Relaxed structures from a DFT study of I on C's site in SiC (F-43m)

They can include metastable forms and reference structures, such as a clean host or a free molecule. Learned potentials proposed many of the starting structures, and made any amorphous part.

A periodic cell (C35ISi36, charge +3), relaxed in DD-RSH-CAM:
72
Lattice="0 -4.3567 8.7134 8.7134 0 4.3567 -4.3567 8.7134 0" pbc="T T T"
I 1.09 1.088 1.09
C -1.137 3.322 1.087
Si -2.234 4.407 2.189
Si 0.045 6.48 2.179
Si 2.473 -0.292 2.473
Si -0.291 2.475 2.467
C 1.086 -1.133 3.319
C -1.131 1.096 3.319
C 3.319 1.093 3.312
C 1.091 3.317 3.31
C -1.091 5.444 3.28
C 3.264 5.434 3.26
C 1.092 7.612 3.265
Si 2.145 6.48 4.348
Si 0.001 0.01 4.387
Si 4.413 0.001 4.402
Si 2.182 2.19 4.379
Si 6.51 2.185 4.359
Si -0.008 4.392 4.413
Si 4.35 4.352 4.353
Si -2.177 6.492 4.413
C 3.28 -1.086 5.449
C 1.084 1.115 5.433
C 3.272 3.272 5.446
C 5.421 5.46 5.441
C 3.218 7.583 5.448
C 5.464 1.103 5.465
C -1.096 3.272 5.459
C -3.279 5.428 5.464
C 1.099 5.435 5.457
Si -0.004 -2.179 6.509
Si 6.523 0.014 6.539
Si 2.189 0.059 6.487
Si -0.004 2.187 6.541
Si 4.361 2.195 6.537
Si 2.188 4.349 6.545
Si -2.19 4.355 6.523
Si 0.056 6.544 6.501
Si 4.347 6.515 6.538
C 5.459 -1.082 7.62
C 1.087 -1.04 7.571
C -1.091 1.09 7.622
C 3.278 1.097 7.615
C -3.273 3.216 7.582
C 1.088 3.264 7.621
C 5.439 3.278 7.634
C -1.048 5.446 7.576
C 3.264 5.447 7.628
Si 2.467 -1.885 8.419
Si 6.542 -2.173 8.707
Si 0.002 0.028 8.709
Si 4.407 0.045 8.696
Si -2.186 2.15 8.715
Si 2.18 2.177 8.699
Si 0.022 4.356 8.703
Si 4.343 4.357 8.717
Si 6.491 2.196 8.764
C 5.432 -3.261 9.778
C 7.622 -1.087 9.802
C 3.32 -1.046 9.797
C 1.109 1.072 9.79
C 5.454 1.082 9.809
C -1.044 3.217 9.8
C 3.258 3.258 9.795
Si 4.34 2.129 10.848
Si 2.13 4.348 10.835
Si 4.387 -2.177 10.884
Si 2.182 0.014 10.88
Si 6.541 -0.004 10.897
C 7.57 -3.265 11.932
C 5.446 -1.086 11.979
Si 4.061 4.069 12.778

A periodic cell (C35ISi36, charge +2, net moment 1 μB), relaxed in DD-RSH-CAM:
72
Lattice="0 -4.3567 8.7134 8.7134 0 4.3567 -4.3567 8.7134 0" pbc="T T T"
I 1.1 1.071 1.099
C -1.139 3.323 1.081
Si -2.23 4.403 2.19
Si 0.043 6.484 2.182
Si 2.508 -0.329 2.51
Si -0.299 2.491 2.476
C 1.078 -1.136 3.323
C -1.129 1.097 3.319
C 3.323 1.101 3.316
C 1.098 3.321 3.31
C -1.092 5.442 3.277
C 3.263 5.435 3.261
C 1.094 7.615 3.265
Si 2.147 6.487 4.345
Si 0.001 0.009 4.38
Si 4.41 -0.001 4.399
Si 2.185 2.196 4.371
Si 6.513 2.187 4.357
Si -0.01 4.388 4.406
Si 4.349 4.352 4.35
Si -2.175 6.495 4.409
C 1.085 1.118 5.43
C 3.272 3.273 5.447
C 5.42 5.463 5.441
C 3.277 -1.086 5.451
C 5.467 1.103 5.469
C -1.095 3.272 5.46
C -3.279 5.424 5.466
C 1.096 5.438 5.456
C 3.217 7.583 5.453
Si -0.005 -2.177 6.513
Si 6.529 0.013 6.545
Si 2.188 0.055 6.491
Si -0.005 2.189 6.542
Si 4.359 2.197 6.54
Si 2.187 4.349 6.546
Si -2.189 4.35 6.53
Si 0.05 6.549 6.506
Si 4.345 6.523 6.542
C 5.459 -1.081 7.62
C 1.08 -1.039 7.567
C -1.091 1.091 7.621
C 3.276 1.098 7.615
C -3.273 3.214 7.582
C 1.088 3.265 7.621
C 5.438 3.277 7.632
C -1.051 5.442 7.574
C 3.264 5.447 7.628
Si 2.474 -1.873 8.405
Si 6.541 -2.17 8.704
Si 0 0.023 8.706
Si 4.403 0.042 8.694
Si -2.185 2.156 8.713
Si 2.18 2.18 8.697
Si 0.012 4.353 8.699
Si 4.342 4.355 8.713
Si 6.495 2.2 8.759
C 5.429 -3.261 9.775
C 7.622 -1.087 9.801
C 3.321 -1.046 9.797
C 1.111 1.069 9.79
C 5.454 1.083 9.808
C -1.042 3.214 9.792
C 3.257 3.259 9.793
Si 2.131 4.348 10.839
Si 4.382 -2.175 10.886
Si 2.187 0.008 10.882
Si 6.542 -0.005 10.899
Si 4.338 2.134 10.851
C 7.567 -3.261 11.93
C 5.446 -1.086 11.979
Si 4.045 4.057 12.765

A periodic cell (C35ISi36, charge +1), relaxed in DD-RSH-CAM:
72
Lattice="0 -4.3567 8.7134 8.7134 0 4.3567 -4.3567 8.7134 0" pbc="T T T"
I 1.103 1.069 1.104
C -1.14 3.322 1.075
Si -2.225 4.397 2.193
Si 0.037 6.491 2.189
Si 2.541 -0.362 2.544
Si -0.304 2.504 2.482
C 1.071 -1.137 3.324
C -1.128 1.098 3.319
C 3.325 1.108 3.317
C 1.104 3.321 3.31
C -1.092 5.437 3.276
C 3.264 5.432 3.26
C 1.098 7.614 3.265
Si 4.348 4.351 4.349
Si 2.151 6.493 4.341
Si -0.001 0.008 4.375
Si 4.404 -0.008 4.392
Si 2.189 2.2 4.365
Si 6.515 2.189 4.353
Si -0.012 4.381 4.4
Si -2.171 6.503 4.402
C 1.087 1.118 5.428
C 3.272 3.274 5.449
C 5.422 5.464 5.442
C 3.276 -1.087 5.456
C 5.467 1.102 5.468
C -1.095 3.271 5.464
C -3.277 5.425 5.466
C 1.093 5.44 5.455
C 3.218 7.582 5.457
Si -0.007 -2.174 6.517
Si 2.19 0.049 6.497
Si 6.535 0.011 6.548
Si -0.006 2.191 6.544
Si 4.359 2.199 6.54
Si -2.187 4.348 6.536
Si 2.186 4.349 6.546
Si 4.344 6.528 6.546
Si 0.045 6.553 6.512
C 5.463 -1.08 7.62
C 1.074 -1.039 7.566
C -1.092 1.09 7.62
C 3.275 1.102 7.614
C -3.274 3.213 7.581
C 1.088 3.265 7.62
C 5.434 3.278 7.631
C -1.051 5.439 7.575
C 3.263 5.446 7.628
Si 2.479 -1.865 8.395
Si 6.541 -2.168 8.702
Si -0.003 0.019 8.704
Si 4.399 0.039 8.689
Si -2.184 2.163 8.709
Si 2.179 2.181 8.695
Si 0.006 4.35 8.696
Si 4.341 4.354 8.711
Si 6.499 2.205 8.754
C 5.426 -3.262 9.775
C 7.621 -1.086 9.8
C 3.322 -1.045 9.795
C 1.109 1.069 9.791
C 5.452 1.085 9.805
C -1.042 3.213 9.786
C 3.256 3.26 9.79
Si 2.135 4.346 10.844
Si 4.377 -2.171 10.889
Si 2.189 0.004 10.884
Si 6.542 -0.006 10.899
Si 4.336 2.138 10.854
C 7.566 -3.257 11.928
C 5.446 -1.086 11.979
Si 4.033 4.048 12.756
